Relaxed structures: Ga3Al2N2As3

One point defect at a time was put into Ga3Al2N2As3: Ga vacancy (site 3 of 3); As interstitial. The perfect cell has 40 atoms. Its lattice was held, and the atoms relaxed.

Ga3Al2N2As3 (Cm), relaxed in r2SCAN+D3(BJ):
{"group": "Cm", "cell": {"a": 18.994, "b": 3.633, "c": 5.106, "beta": 105.42}, "sites": [["Al", "2a", 0.122, 0.5, 0.5788], ["Al", "2a", 0.3991, 0, 0.469], ["As", "2a", 0.0992, 0, 0.8491], ["As", "2a", 0.3019, 0, 0.0542], ["As", "2a", 0.4996, 0, 0.2601], ["Ga", "2a", 0.2, 0, 0.2485], ["Ga", "2a", 0.2994, 0.5, 0.7518], ["Ga", "2a", 0.4797, 0.5, 0.9484], ["N", "2a", 0.207, 0.5, 0.4581], ["N", "2a", 0.3922, 0.5, 0.6321]]}

A neutral Ga vacancy (site 3 of 3) in Ga3Al2N2As3 (Cm), 40-atom cell, relaxed in r2SCAN (doubtful: the result may have an error that comes from the set-up or the analysis):
39
Lattice="-1.3883 7.3028 4.9368 1.3883 7.3028 -4.9368 -9.5348 -1.8257 -0.0462" pbc="T T T"
Al -1.186 9.103 -2.658
N -4.876 3.226 -2.615
Al -1.372 5.487 -2.648
N -4.818 7.738 -2.597
Al -6.599 3.595 -2.209
Al -6.532 7.35 -2.196
N -1.558 3.691 -1.83
N -1.537 7.302 -1.839
N -1.538 10.93 -1.846
Ga -3.536 3.582 -1.333
Ga -3.496 7.394 -1.3
Ga -3.474 10.97 -1.291
As -7.388 5.477 -0.882
As -7.459 1.822 -0.808
As -7.455 9.127 -0.812
Ga -0.307 3.723 -0.271
Ga -0.275 7.292 -0.291
Ga -0.3 10.904 -0.274
As -6.631 12.775 -0.205
As -3.843 1.8 0.242
As -3.838 5.475 0.155
As -4.204 12.772 0.183
As -3.841 9.164 0.275
Ga -6.046 5.467 1.133
As -9.868 0.042 1.199
Ga -6.068 1.946 1.194
Ga -6.084 9.013 1.188
As -0.51 12.736 1.238
As -9.841 3.709 1.317
As -9.858 7.245 1.303
N -6.198 3.724 2.182
Al -2.572 5.454 2.248
N -6.235 7.223 2.161
Al -2.571 9.176 2.299
Al -7.922 3.767 2.945
Al -7.956 7.177 2.931
N -2.993 7.286 3.078
Ga -4.946 7.272 3.625
Ga -2.143 7.313 4.798

A neutral Ga vacancy (site 3 of 3) in Ga3Al2N2As3 (Cm), 40-atom cell, relaxed in PBEsol (doubtful: the result may have an error that comes from the set-up or the analysis):
39
Lattice="-1.388 7.2882 4.9305 1.388 7.2882 -4.9305 -9.5242 -1.822 -0.0438" pbc="T T T"
N -4.855 3.226 -2.638
Al -1.367 5.481 -2.639
N -4.792 7.715 -2.619
Al -1.183 9.086 -2.648
Al -6.58 3.596 -2.22
Al -6.508 7.326 -2.204
N -1.556 3.686 -1.834
N -1.535 7.29 -1.84
N -1.542 10.909 -1.847
Ga -3.523 3.575 -1.346
Ga -3.483 7.38 -1.306
Ga -3.47 10.952 -1.286
As -7.394 5.467 -0.882
As -7.459 1.825 -0.814
As -7.457 9.1 -0.821
Ga -0.317 3.726 -0.275
Ga -0.29 7.278 -0.288
Ga -0.312 10.876 -0.277
As -6.636 12.749 -0.138
As -3.832 5.461 0.146
As -3.837 1.8 0.235
As -4.202 12.746 0.199
As -3.84 9.142 0.273
Ga -6.044 5.455 1.13
As -9.85 0.051 1.203
Ga -6.067 1.96 1.189
Ga -6.088 8.975 1.183
As -0.502 12.707 1.243
As -9.82 3.704 1.332
As -9.84 7.231 1.316
N -6.188 3.726 2.182
N -6.229 7.197 2.159
Al -2.571 5.442 2.252
Al -2.571 9.152 2.308
Al -7.908 3.778 2.968
Al -7.945 7.141 2.954
N -2.996 7.268 3.063
Ga -4.939 7.25 3.62
Ga -2.152 7.301 4.791

A neutral Ga vacancy (site 3 of 3) in Ga3Al2N2As3 (Cm), 40-atom cell, relaxed in r2SCAN+D3(BJ) (doubtful: the result may have an error that comes from the set-up or the analysis):
39
Lattice="-1.3822 7.2663 4.9157 1.3822 7.2663 -4.9157 -9.4971 -1.8166 -0.0472" pbc="T T T"
N -4.853 3.221 -2.618
Al -1.366 5.461 -2.637
N -4.793 7.689 -2.6
Al -1.181 9.059 -2.646
Al -6.573 3.584 -2.212
Al -6.503 7.307 -2.196
N -1.549 3.673 -1.824
N -1.528 7.267 -1.834
N -1.533 10.877 -1.838
Ga -3.52 3.568 -1.333
Ga -3.48 7.354 -1.298
Ga -3.463 10.918 -1.28
As -7.362 5.45 -0.88
As -7.429 1.819 -0.809
As -7.426 9.075 -0.813
Ga -0.304 3.708 -0.27
Ga -0.274 7.255 -0.289
Ga -0.299 10.846 -0.271
As -6.619 12.712 -0.186
As -3.825 1.794 0.239
As -3.821 5.447 0.154
As -4.198 12.708 0.194
As -3.824 9.115 0.273
Ga -6.023 5.439 1.126
As -9.826 0.043 1.192
Ga -6.044 1.941 1.185
Ga -6.061 8.963 1.179
As -0.506 12.672 1.233
As -9.801 3.692 1.317
As -9.819 7.207 1.303
N -6.175 3.709 2.174
Al -2.562 5.426 2.241
N -6.213 7.183 2.153
Al -2.562 9.127 2.293
Al -7.895 3.752 2.939
Al -7.928 7.137 2.925
N -2.981 7.248 3.061
Ga -4.927 7.232 3.614
Ga -2.124 7.277 4.774

A neutral As interstitial in Ga3Al2N2As3 (Cm), 40-atom cell, spin-polarized, relaxed in r2SCAN:
41
Lattice="-1.3883 7.3028 4.9368 1.3883 7.3028 -4.9368 -9.5348 -1.8257 -0.0462" pbc="T T T"
Ga -4.594 5.458 -3.66
As -8.479 3.478 -3.52
N -4.877 3.659 -2.647
Al -1.187 5.667 -2.63
N -4.856 7.273 -2.636
Al -1.214 9.01 -2.646
Al -6.685 7.298 -2.166
Al -6.631 3.634 -1.983
N -1.62 3.998 -1.779
N -1.602 7.331 -1.781
N -1.561 10.703 -1.8
Ga -3.518 10.996 -1.321
Ga -3.546 3.747 -1.18
Ga -3.53 7.327 -1.165
As -7.506 5.512 -0.797
As -7.469 9.146 -0.843
As -7.448 1.812 -0.692
Ga -0.313 3.641 -0.289
Ga -0.304 10.9 -0.251
Ga -0.385 7.249 -0.222
Ga -0.02 14.366 -0.056
As -4.011 9.246 0.191
As -3.805 12.815 0.238
As -3.949 1.881 0.284
As -3.889 5.532 0.387
As -0.424 1.751 1.189
As -9.863 3.58 1.205
Ga -6.167 5.551 1.184
As -0.51 9.096 1.238
Ga -6.21 9.16 1.2
Ga -6.11 1.853 1.289
N -6.575 7.348 2.138
Al -2.603 9.838 2.075
N -6.274 3.734 2.206
Al -2.438 5.019 2.303
As -3.398 7.705 2.712
Al -8.03 3.682 2.825
Al -8.289 7.324 2.805
N -2.449 6.399 3.486
Ga -5.481 7.356 3.732
As -8.674 5.473 4.229

A neutral As interstitial in Ga3Al2N2As3 (Cm), 40-atom cell, spin-polarized, relaxed in PBEsol:
41
Lattice="-1.388 7.2882 4.9305 1.388 7.2882 -4.9305 -9.5242 -1.822 -0.0438" pbc="T T T"
Ga -4.569 5.448 -3.648
As -8.458 3.446 -3.49
N -4.854 3.655 -2.65
Al -1.182 5.668 -2.622
N -4.829 7.251 -2.641
Al -1.212 8.986 -2.636
Al -6.659 7.287 -2.18
Al -6.599 3.629 -1.967
N -1.63 4.019 -1.759
N -1.606 7.32 -1.771
N -1.568 10.665 -1.788
Ga -3.509 10.979 -1.328
Ga -3.542 3.751 -1.176
Ga -3.526 7.314 -1.163
As -7.514 5.512 -0.8
As -7.475 9.125 -0.84
As -7.45 1.815 -0.668
Ga -0.33 3.637 -0.294
Ga -0.319 10.864 -0.25
Ga -0.398 7.229 -0.221
Ga -0.045 14.326 -0.055
As -4.026 9.233 0.184
As -3.78 12.793 0.229
As -3.925 1.873 0.27
As -3.88 5.532 0.405
As -0.42 1.749 1.193
As -9.836 3.572 1.229
Ga -6.166 5.545 1.184
Ga -6.216 9.146 1.211
Ga -6.086 1.841 1.302
As -0.529 9.067 1.259
N -6.571 7.334 2.123
Al -2.625 9.846 2.081
N -6.246 3.735 2.187
Al -2.431 4.991 2.315
As -3.394 7.662 2.594
Al -7.993 3.676 2.831
Al -8.28 7.315 2.807
N -2.485 6.379 3.497
Ga -5.457 7.34 3.701
As -8.675 5.462 4.242

A neutral As interstitial in Ga3Al2N2As3 (Cm), 40-atom cell, spin-polarized, relaxed in r2SCAN+D3(BJ):
41
Lattice="-1.3822 7.2663 4.9157 1.3822 7.2663 -4.9157 -9.4971 -1.8166 -0.0472" pbc="T T T"
Ga -4.571 5.43 -3.643
As -8.442 3.455 -3.499
N -4.854 3.64 -2.638
Al -1.18 5.64 -2.62
N -4.834 7.236 -2.627
Al -1.209 8.964 -2.636
Al -6.659 7.263 -2.161
Al -6.601 3.615 -1.97
N -1.616 3.982 -1.77
N -1.598 7.294 -1.774
N -1.557 10.646 -1.793
Ga -3.502 10.944 -1.32
Ga -3.53 3.729 -1.174
Ga -3.515 7.291 -1.159
As -7.48 5.487 -0.796
As -7.443 9.101 -0.841
As -7.419 1.803 -0.684
Ga -0.313 3.621 -0.29
Ga -0.305 10.845 -0.251
Ga -0.384 7.21 -0.223
Ga -0.02 14.293 -0.052
As -4 9.202 0.188
As -3.784 12.752 0.235
As -3.932 1.872 0.283
As -3.875 5.506 0.387
As -0.423 1.743 1.185
As -9.821 3.562 1.201
Ga -6.145 5.525 1.177
As -0.51 9.046 1.235
Ga -6.188 9.116 1.194
Ga -6.085 1.842 1.287
N -6.551 7.312 2.123
Al -2.593 9.794 2.061
N -6.247 3.717 2.191
Al -2.427 4.992 2.29
As -3.383 7.668 2.694
Al -7.997 3.665 2.811
Al -8.259 7.288 2.792
N -2.445 6.362 3.478
Ga -5.46 7.319 3.712
As -8.638 5.447 4.215
